Relaxed structures: Rb2PdC2

In Rb2PdC2, a fraction x of the Rb atoms was replaced by Cs. Every composition used one cell of 10 atoms with 4 of these sites, and the atoms and the lattice relaxed.

CsRbPdC2 (P3m1), relaxed in PBEsol (VASP):
{"group": "P3m1", "cell": {"a": 5.472, "c": 5.242}, "sites": [["C", "1a", 0, 0, 0.3736], ["C", "1a", 0, 0, 0.6162], ["Cs", "1c", "2/3", "1/3", 0.7316], ["Pd", "1a", 0, 0, 0.9965], ["Rb", "1b", "1/3", "2/3", 0.2822]]}

CsRbPdC2 (P3m1), relaxed in PBE (Quantum ESPRESSO):
{"group": "P3m1", "cell": {"a": 5.601, "c": 5.306}, "sites": [["C", "1c", "2/3", "1/3", 0.3825], ["C", "1c", "2/3", "1/3", 0.6224], ["Cs", "1a", 0, 0, 0.2727], ["Pd", "1c", "2/3", "1/3", 0.0009], ["Rb", "1b", "1/3", "2/3", 0.7215]]}
